Computed properties of MgCu2Sn2 (C2/m)

MgCu2Sn2 was derived from CaCu2Sn2 (C2/m) by replacing Ca by Mg.

How was it computed?
The geometry is from PBEsol (our DFT code, 420 eV cutoff) under symmetry constraints. Values from the hybrid HSE06 (our DFT code), the machine-learned potential MACE-MPA-0 and r2SCAN (our DFT code) follow a separate relaxation.

Computing times, on virtual CPUs of a shared AMD EPYC server
Method | k-points | One run
PBEsol (our DFT code) | 9×9×8 | 50 s on 1 CPU
r2SCAN (our DFT code) | 9×9×8 | 56 s on 1 CPU
MGGAC (VASP) | 9×9×8 | not given
r2SCAN+SOC (VASP) | 9×9×8 | not given
HSE06 (our DFT code) | 7×7×7 | 61 s on 4 CPUs
MACE-MPA-0 | n/a | under 1 s on 1 CPU
One run is the wall time to compute the 5-atom cell from scratch, at fixed geometry with those k-points, plus any analysis of its bands, orbitals and charges, which differs between methods.

The cell's proportions changed by 24% as it relaxed. PBEsol: This metal's shear constants change too much with the k-mesh or smearing to give. HSE06 tends to make a metal's bands too wide and its moments too large, so a GGA is often nearer to measurement. The density of states is a broadened average over interpolated bands, and can be 20% or more from the value at the Fermi level itself.

What does the calculation predict?
Property | PBEsol | HSE06 | MACE-MPA-0 | r2SCAN
Formation energy (eV/atom) | −0.056 | −0.040 | −0.029 | 0.000
Volume per atom (Å³) | 19.79 | 20.38 | 20.64 | 20.11
Bulk modulus (GPa) | 70 | 65 | n/a | 70
Density of states at E_F (states/eV per atom) | 0.30 | 0.26 | n/a | 0.28
Highest phonon at Γ (cm⁻¹) | 219 | 212 | 217 | 216

It has no band gap in PBEsol. It has none in HSE06 either.

What is known of its stability?
At 0 K, PBEsol finds no imaginary vibration at the zone centre, though MACE-MPA-0 finds almost no stiffness against one strain.

Where are the atoms?
The crystal is monoclinic, C2/m (No. 12), with a = 9.702 Å, b = 4.180 Å, c = 4.941 Å, β = 99.1°. Its sites are Mg 2a (0, 0, 0); Cu 4i (0.735, 0, 0.127); Sn 4i (0.353, 0, 0.399).